Cubic Ba2ScWO6 from first principles

Ba2ScWO6 was derived from Ca2ScMoO6 (C2/m) by replacing Ca by Ba, then replacing Mo by W.

Structure relaxed by PBEsol in the program VASP. Relaxed separately: the hybrid HSE06 (our DFT code), the machine-learned potential SevenNet-0 and r2SCAN (our DFT code).

Computing times, on virtual CPUs of a shared AMD EPYC server
Method | k-points | One run
PBEsol (VASP) | 6×6×6 | not given
r2SCAN (our DFT code) | 6×6×6 | 12 s on 1 CPU
HSE06 (our DFT code) | 6×6×6 | 31 s on 4 CPUs
HSE06 (VASP) | 6×6×6 | not given
SevenNet-0 | n/a | under 1 s on 1 CPU
One run is the wall time to compute the 10-atom cell from scratch, at fixed geometry with those k-points, plus any analysis of its bands, orbitals and charges, which differs between methods. HSE06 (VASP) takes its exact exchange from every second k-point along each axis.

HSE06 tends to make a metal's bands too wide and its moments too large, so a GGA is often nearer to measurement. The density of states is a broadened average over interpolated bands, and can be 20% or more from the value at the Fermi level itself.

The crystal is cubic (Fm-3m). Its primitive cell in POSCAR format:
Ba2ScWO6
1.0
4.9875 -2.8796 0.032
4.9875 2.8796 0.032
-3.3552 0 4.6809
O Ba Sc W
6 2 1 1
Direct
0.2586 0.2586 0.2586
0.7414 0.7414 0.7414
0.7414 0.2586 0.7414
0.2586 0.7414 0.2586
0.7414 0.2586 0.2586
0.2586 0.7414 0.7414
0.25 0.25 0.75
0.75 0.75 0.25
0 0 0
0.5 0.5 0.5

At 0 K, PBEsol finds no imaginary vibration at the zone centre, though SevenNet-0 finds it unstable, with imaginary vibration at the zone centre (down to 99i cm⁻¹).

Property | PBEsol | HSE06 | SevenNet-0 | r2SCAN
Formation energy (eV/atom) | −3.030 | −2.933 | n/a | −3.160
Volume per atom (Å³) | 13.51 | 13.59 | 14.33 | 13.70
Bulk modulus (GPa) | n/a | 165 | n/a | 165
Density of states at E_F (states/eV per atom) | 0.25 | 0.23 | n/a | 0.27
Shear modulus (GPa) | n/a | 95 | n/a | 97
Debye temperature from elasticity (K) | n/a | 499 | n/a | 506
Highest phonon at Γ (cm⁻¹) | 781 | 789 | 724 | 773

It has no band gap in PBEsol. It has none in HSE06 either.